Relaxed structures: Hg3ZnSe2Te2

Films of Hg3ZnSe2Te2 with (010) faces were cut to different thicknesses. Each has the bulk's composition, and bare surfaces. Indices refer to the conventional cell of the ordered crystal (Cm). The in-plane lattice was held at the bulk's, and all atoms relaxed.

The (010) surface of Hg3ZnSe2Te2 (Cm), 4.4 Å film, relaxed in PBEsol:
16
Lattice="7.5908 -0.0007 0 -2.5827 14.3714 0 0 0 15.1892" pbc="T T F"
Te 1.434 1.151 6.166
Te 6.596 4.595 6.168
Se 3.907 8.204 6.273
Se 1.34 11.722 6.488
Zn 1.142 3.522 7.182
Hg 6.086 7.117 7.209
Hg 3.553 10.565 7.317
Hg 1.022 14.198 7.262
Hg 4.845 3.38 7.873
Hg 2.314 7.013 7.927
Zn -0.15 10.708 8.007
Hg 4.795 14.303 7.98
Se 2.631 4.536 8.702
Se 5.198 1.018 8.917
Te 0.143 8.337 9.023
Te 5.305 11.781 9.021

The (010) surface of Hg3ZnSe2Te2 (Cm), 6.6 Å film, relaxed in PBEsol:
24
Lattice="7.5908 -0.0007 0 -2.5827 14.3714 0 0 0 17.3755" pbc="T T F"
Te 1.302 1.129 6.217
Te 6.464 4.408 6.243
Se 3.681 8.029 6.332
Se 1.166 11.619 6.526
Hg 5.999 7.031 6.905
Hg 3.484 10.526 7
Hg 0.994 14.167 6.974
Zn 1.171 3.556 7.087
Hg 0.237 0.313 8.69
Se 5.21 0.96 8.687
Hg 5.324 3.646 8.686
Se 2.658 4.542 8.686
Hg 2.691 7.289 8.686
Te 0.077 8.348 8.688
Zn 0.231 11.013 8.689
Te 5.277 11.818 8.691
Zn 1.172 3.557 10.286
Hg 3.482 10.523 10.38
Hg 0.996 14.168 10.402
Hg 5.999 7.029 10.47
Se 1.165 11.621 10.852
Se 3.68 8.025 11.042
Te 6.465 4.407 11.13
Te 1.305 1.131 11.16

The (010) surface of Hg3ZnSe2Te2 (Cm), 8.7 Å film, relaxed in PBEsol:
32
Lattice="7.5908 -0.0007 0 -2.5827 14.3714 0 0 0 19.5618" pbc="T T F"
Te 1.385 1.17 6.111
Te 6.487 4.457 6.23
Se 3.743 8.022 6.255
Se 1.175 11.642 6.55
Hg 6.015 7.049 7.062
Hg 3.445 10.462 7.077
Hg 0.968 14.17 7.131
Zn 1.106 3.504 7.205
Hg 0.008 0.148 8.278
Hg 2.545 7.149 8.414
Hg 5.132 3.572 8.48
Zn 0.164 10.951 8.616
Te 5.219 11.749 8.742
Se 2.572 4.489 8.818
Se 5.135 0.929 8.864
Te 0.052 8.317 8.869
Te 1.344 1.131 10.693
Se 3.843 8.114 10.698
Se 1.28 11.675 10.744
Te 6.511 4.563 10.82
Zn 1.456 3.765 10.946
Hg 3.84 10.758 11.082
Hg 1.254 14.335 11.149
Hg -1.283 7.333 11.283
Hg 2.259 6.984 12.431
Zn -0.186 10.69 12.357
Hg 4.737 3.277 12.485
Hg 4.724 14.235 12.5
Se 2.467 4.456 13.012
Se 5.035 0.837 13.308
Te 5.196 11.642 13.332
Te 0.094 8.356 13.451

The (010) surface of Hg3ZnSe2Te2 (Cm), 10.9 Å film, relaxed in PBEsol:
40
Lattice="7.5908 -0.0007 0 -2.5827 14.3714 0 0 0 21.7481" pbc="T T F"
Te 1.326 1.168 6.158
Te 6.48 4.398 6.227
Se 3.636 7.969 6.306
Se 1.117 11.592 6.622
Hg 5.943 6.996 6.928
Hg 3.406 10.428 7.049
Hg 0.921 14.134 7.05
Zn 1.118 3.518 7.221
Hg 0.093 0.197 8.457
Hg 5.16 3.579 8.537
Hg 2.59 7.182 8.61
Se 5.139 0.917 8.726
Te 0.032 8.32 8.662
Zn 0.152 10.96 8.749
Te 5.211 11.753 8.657
Se 2.592 4.492 8.828
Te 1.313 1.097 10.874
Zn 1.449 3.73 10.874
Te 6.482 4.484 10.874
Hg 6.27 7.272 10.874
Se 3.743 8.087 10.874
Hg 3.786 10.776 10.875
Se 1.22 11.652 10.875
Hg 1.285 14.337 10.874
Se 2.592 4.491 12.919
Se 5.14 0.917 13.021
Zn 0.152 10.96 13
Hg 2.59 7.181 13.137
Te 0.032 8.32 13.086
Te 5.211 11.753 13.093
Hg 5.161 3.579 13.21
Hg 0.093 0.196 13.292
Zn 1.119 3.518 14.527
Hg 3.405 10.427 14.701
Hg 0.922 14.134 14.698
Hg 5.943 6.995 14.82
Se 1.117 11.592 15.127
Se 3.636 7.968 15.442
Te 6.48 4.397 15.521
Te 1.327 1.168 15.59
